Relaxed structures: Mn3Ga

Biaxial strain was applied to Mn3Ga in the (001) plane. Positive strain is tensile. Indices refer to the conventional cell of the ordered crystal (Cmcm). On the hexagonal axes of the simpler crystal in which Mn and Ga aren't told apart, (001) is of the type {0001}. The atoms and the rest of the lattice relaxed, so that the only stress is the imposed one.

Mn3Ga (Pm), spin-polarized, relaxed in PBEsol (VASP):
{"group": "Pm", "cell": {"a": 4.954, "b": 4.136, "c": 5.198, "beta": 118.42}, "sites": [["Ga", "1a", 0.6702, 0, 0.3403], ["Ga", "1b", 0.3297, 0.5, 0.6597], ["Mn", "1a", 0.1643, 0, 0.8458], ["Mn", "1a", 0.172, 0, 0.3446], ["Mn", "1a", 0.6801, 0, 0.845], ["Mn", "1b", 0.3201, 0.5, 0.1549], ["Mn", "1b", 0.8276, 0.5, 0.6554], ["Mn", "1b", 0.836, 0.5, 0.1543]]}

Mn3Ga (Pm), -0.75% biaxial strain in the (001) plane, spin-polarized, relaxed in PBEsol (VASP):
{"group": "P2_1/m", "cell": {"a": 4.914, "b": 4.153, "c": 5.162, "beta": 118.41}, "sites": [["Ga", "2e", 0.3293, 0.75, 0.6587], ["Mn", "2e", 0.1663, 0.25, 0.8452], ["Mn", "2e", 0.1719, 0.25, 0.3438], ["Mn", "2e", 0.321, 0.75, 0.1548]]}

Mn3Ga (Pm), +0.75% biaxial strain in the (001) plane, spin-polarized, relaxed in PBEsol (VASP):
{"group": "P2_1/m", "cell": {"a": 4.988, "b": 4.123, "c": 5.24, "beta": 118.41}, "sites": [["Ga", "2e", 0.1699, 0.25, 0.8401], ["Mn", "2e", 0.1824, 0.25, 0.346], ["Mn", "2e", 0.3276, 0.75, 0.1549], ["Mn", "2e", 0.3364, 0.75, 0.654]]}

Mn3Ga (Pm), +1.5% biaxial strain in the (001) plane, other dimensions held, spin-polarized, relaxed in PBEsol (VASP):
{"group": "Pm", "cell": {"a": 5.025, "b": 4.138, "c": 5.279, "beta": 118.41}, "sites": [["Ga", "1a", 0.67, 0, 0.3398], ["Ga", "1b", 0.3303, 0.5, 0.6602], ["Mn", "1a", 0.1624, 0, 0.8461], ["Mn", "1a", 0.1729, 0, 0.3456], ["Mn", "1a", 0.6833, 0, 0.8461], ["Mn", "1b", 0.3163, 0.5, 0.1539], ["Mn", "1b", 0.8276, 0.5, 0.6544], ["Mn", "1b", 0.8372, 0.5, 0.1539]]}
